Relaxed structures: Ir2Pt

Films of Ir2Pt with (0001) faces were cut to different thicknesses. Each has the bulk's composition, and bare surfaces. Indices refer to the conventional cell of the ordered crystal (P-3m1). On the cubic axes of the simpler crystal in which Ir and Pt aren't told apart, (0001) is of the type {111}. The in-plane lattice was held at the bulk's, and all atoms relaxed.

Ir2Pt (P-3m1), relaxed in r2SCAN+SOC (our DFT code):
{"group": "P-3m1", "cell": {"a": 2.744, "c": 6.711}, "sites": [["Ir", "2d", "1/3", "2/3", 0.3399], ["Pt", "1a", 0, 0, 0]]}

Ir2Pt (P-3m1), relaxed in OFR2 (VASP):
{"group": "P-3m1", "cell": {"a": 2.737, "c": 6.69}, "sites": [["Ir", "2d", "1/3", "2/3", 0.3397], ["Pt", "1a", 0, 0, 0]]}

The (0001) surface of Ir2Pt (P-3m1), 6.7 Å film, relaxed in r2SCAN (our DFT code):
3
Lattice="2.7425 0 0 -1.3712 2.3751 0 0 0 17.5357" pbc="T T F"
Ir 1.371 0.792 6.579
Pt 0 0 8.768
Ir 0 1.583 10.957

The (0001) surface of Ir2Pt (P-3m1), 6.7 Å film, relaxed in PBEsol (our DFT code):
3
Lattice="2.7316 0 0 -1.3658 2.3656 0 0 0 17.5357" pbc="T T F"
Ir 1.366 0.789 6.586
Pt 0 0 8.768
Ir 0 1.577 10.95

The (0001) surface of Ir2Pt (P-3m1), 6.7 Å film, relaxed in r2SCAN+SOC (our DFT code):
3
Lattice="2.7437 0 0 -1.3719 2.3762 0 0 0 17.5357" pbc="T T F"
Ir 1.372 0.792 6.561
Pt 0 0 8.768
Ir 0 1.584 10.974

The (0001) surface of Ir2Pt (P-3m1), 13.4 Å film, relaxed in r2SCAN (our DFT code):
6
Lattice="2.7425 0 0 -1.3712 2.3751 0 0 0 24.2109" pbc="T T F"
Ir 1.371 0.792 6.557
Pt 0 0 8.771
Ir 0 1.583 11.026
Ir 1.371 0.792 13.184
Pt 0 0 15.44
Ir 0 1.583 17.654

The (0001) surface of Ir2Pt (P-3m1), 13.4 Å film, relaxed in PBEsol (our DFT code):
6
Lattice="2.7316 0 0 -1.3658 2.3656 0 0 0 24.2109" pbc="T T F"
Ir 1.366 0.789 6.579
Pt 0 0 8.785
Ir 0 1.577 11.029
Ir 1.366 0.789 13.182
Pt 0 0 15.426
Ir 0 1.577 17.632

The (0001) surface of Ir2Pt (P-3m1), 13.4 Å film, relaxed in r2SCAN+SOC (our DFT code):
6
Lattice="2.7437 0 0 -1.3719 2.3762 0 0 0 24.2109" pbc="T T F"
Ir 1.372 0.792 6.541
Pt 0 0 8.765
Ir 0 1.584 11.027
Ir 1.372 0.792 13.184
Pt 0 0 15.446
Ir 0 1.584 17.67

The (0001) surface of Ir2Pt (P-3m1), 13.4 Å film, relaxed in OFR2 (VASP):
6
Lattice="2.7375 0 0 -1.3687 2.3707 0 0 0 24.2109" pbc="T T F"
Ir 1.369 0.79 6.575
Pt 0 0 8.78
Ir 0 1.58 11.025
Ir 1.369 0.79 13.185
Pt 0 0 15.431
Ir 0 1.58 17.636

The (0001) surface of Ir2Pt (P-3m1), 20.0 Å film, relaxed in r2SCAN (our DFT code):
9
Lattice="2.7425 0 0 -1.3712 2.3751 0 0 0 30.8862" pbc="T T F"
Ir 1.371 0.792 6.541
Pt 0 0 8.756
Ir 0 1.583 11.008
Ir 1.371 0.792 13.158
Pt 0 0 15.443
Ir 0 1.583 17.728
Ir 1.371 0.792 19.878
Pt 0 0 22.13
Ir 0 1.583 24.345

The (0001) surface of Ir2Pt (P-3m1), 20.0 Å film, relaxed in PBEsol (our DFT code):
9
Lattice="2.7316 0 0 -1.3658 2.3656 0 0 0 30.8862" pbc="T T F"
Ir 1.366 0.789 6.579
Pt 0 0 8.785
Ir 0 1.577 11.025
Ir 1.366 0.789 13.172
Pt 0 0 15.443
Ir 0 1.577 17.714
Ir 1.366 0.789 19.861
Pt 0 0 22.101
Ir 0 1.577 24.307

The (0001) surface of Ir2Pt (P-3m1), 20.0 Å film, relaxed in r2SCAN+SOC (our DFT code):
9
Lattice="2.7437 0 0 -1.3719 2.3762 0 0 0 30.8862" pbc="T T F"
Ir 1.372 0.792 6.524
Pt 0 0 8.748
Ir 0 1.584 11.007
Ir 1.372 0.792 13.16
Pt 0 0 15.443
Ir 0 1.584 17.727
Ir 1.372 0.792 19.88
Pt 0 0 22.139
Ir 0 1.584 24.362
